Relaxed structures: HfMoN

In HfMoN, every Hf atom was replaced by Ti or Zr. Each began in the structure of HfMoN, and the atoms and the lattice relaxed within its symmetry.

HfMoN (P4/nmm), relaxed in SG4 (VASP):
{"group": "P4/nmm", "origin": 2, "cell": {"a": 3.163, "c": 7.71}, "sites": [["Hf", "2c", 0.25, 0.25, 0.8448], ["Mo", "2c", 0.25, 0.25, 0.414], ["N", "2c", 0.25, 0.25, 0.1316]]}

HfMoN (P4/nmm), relaxed in LDA (Quantum ESPRESSO):
{"group": "P4/nmm", "origin": 2, "cell": {"a": 3.143, "c": 7.664}, "sites": [["Hf", "2c", 0.25, 0.25, 0.8447], ["Mo", "2c", 0.25, 0.25, 0.4141], ["N", "2c", 0.25, 0.25, 0.132]]}

HfMoN (P4/nmm), relaxed in optB88-vdW (CP2K):
{"group": "P4/nmm", "origin": 2, "cell": {"a": 3.186, "c": 7.839}, "sites": [["Hf", "2c", 0.25, 0.25, 0.8444], ["Mo", "2c", 0.25, 0.25, 0.4143], ["N", "2c", 0.25, 0.25, 0.1294]]}

TiMoN (P4/nmm), relaxed in SG4 (VASP):
{"group": "P4/nmm", "origin": 2, "cell": {"a": 3.032, "c": 7.564}, "sites": [["Mo", "2c", 0.25, 0.25, 0.4048], ["N", "2c", 0.25, 0.25, 0.1311], ["Ti", "2c", 0.25, 0.25, 0.8626]]}

TiMoN (P4/nmm), relaxed in LDA (Quantum ESPRESSO):
{"group": "P4/nmm", "origin": 2, "cell": {"a": 3.006, "c": 7.53}, "sites": [["Mo", "2c", 0.25, 0.25, 0.4046], ["N", "2c", 0.25, 0.25, 0.1313], ["Ti", "2c", 0.25, 0.25, 0.8634]]}

ZrMoN (P4/nmm), relaxed in SG4 (VASP):
{"group": "P4/nmm", "origin": 2, "cell": {"a": 3.198, "c": 7.728}, "sites": [["Mo", "2c", 0.25, 0.25, 0.4151], ["N", "2c", 0.25, 0.25, 0.136], ["Zr", "2c", 0.25, 0.25, 0.8454]]}

ZrMoN (P4/nmm), relaxed in LDA (Quantum ESPRESSO):
{"group": "P4/nmm", "origin": 2, "cell": {"a": 3.178, "c": 7.682}, "sites": [["Mo", "2c", 0.25, 0.25, 0.4153], ["N", "2c", 0.25, 0.25, 0.1363], ["Zr", "2c", 0.25, 0.25, 0.8455]]}

ZrMoN (P4/nmm), relaxed in HSE06 (our DFT code):
{"group": "P4/nmm", "origin": 2, "cell": {"a": 3.196, "c": 7.787}, "sites": [["Mo", "2c", 0.25, 0.25, 0.4162], ["N", "2c", 0.25, 0.25, 0.1344], ["Zr", "2c", 0.25, 0.25, 0.8432]]}

ZrMoN (P4/nmm), relaxed in optB88-vdW (CP2K):
{"group": "P4/nmm", "origin": 2, "cell": {"a": 3.235, "c": 7.862}, "sites": [["Mo", "2c", 0.25, 0.25, 0.4161], ["N", "2c", 0.25, 0.25, 0.1347], ["Zr", "2c", 0.25, 0.25, 0.8444]]}

TiMoN (P4/nmm), held on the lattice of HfMoN, relaxed in r2SCAN (our DFT code):
{"group": "P4/nmm", "origin": 2, "cell": {"a": 3.179, "c": 7.802}, "sites": [["Mo", "2c", 0.25, 0.25, 0.4084], ["N", "2c", 0.25, 0.25, 0.1327], ["Ti", "2c", 0.25, 0.25, 0.8667]]}

TiMoN (P4/nmm), held on the lattice of HfMoN, relaxed in PBEsol (our DFT code):
{"group": "P4/nmm", "origin": 2, "cell": {"a": 3.168, "c": 7.715}, "sites": [["Mo", "2c", 0.25, 0.25, 0.4071], ["N", "2c", 0.25, 0.25, 0.1344], ["Ti", "2c", 0.25, 0.25, 0.8683]]}

TiMoN (P4/nmm), held on the lattice of HfMoN, relaxed in SG4 (VASP):
{"group": "P4/nmm", "origin": 2, "cell": {"a": 3.163, "c": 7.71}, "sites": [["Mo", "2c", 0.25, 0.25, 0.4067], ["N", "2c", 0.25, 0.25, 0.1344], ["Ti", "2c", 0.25, 0.25, 0.8678]]}

TiMoN (P4/nmm), held on the lattice of HfMoN, relaxed in LDA (Quantum ESPRESSO):
{"group": "P4/nmm", "origin": 2, "cell": {"a": 3.143, "c": 7.663}, "sites": [["Mo", "2c", 0.25, 0.25, 0.4069], ["N", "2c", 0.25, 0.25, 0.1345], ["Ti", "2c", 0.25, 0.25, 0.8683]]}

TiMoN (P4/nmm), held on the lattice of HfMoN, relaxed in r2SCAN+SOC (our DFT code):
{"group": "P4/nmm", "origin": 2, "cell": {"a": 3.178, "c": 7.8}, "sites": [["Mo", "2c", 0.25, 0.25, 0.4083], ["N", "2c", 0.25, 0.25, 0.1327], ["Ti", "2c", 0.25, 0.25, 0.8667]]}

TiMoN (P4/nmm), held on the lattice of HfMoN, relaxed in HSE06 (our DFT code):
{"group": "P4/nmm", "origin": 2, "cell": {"a": 3.173, "c": 7.775}, "sites": [["Mo", "2c", 0.25, 0.25, 0.4087], ["N", "2c", 0.25, 0.25, 0.1316], ["Ti", "2c", 0.25, 0.25, 0.8678]]}

TiMoN (P4/nmm), held on the lattice of HfMoN, relaxed in optB88-vdW (CP2K):
{"group": "P4/nmm", "origin": 2, "cell": {"a": 3.186, "c": 7.84}, "sites": [["Mo", "2c", 0.25, 0.25, 0.4076], ["N", "2c", 0.25, 0.25, 0.1331], ["Ti", "2c", 0.25, 0.25, 0.8685]]}
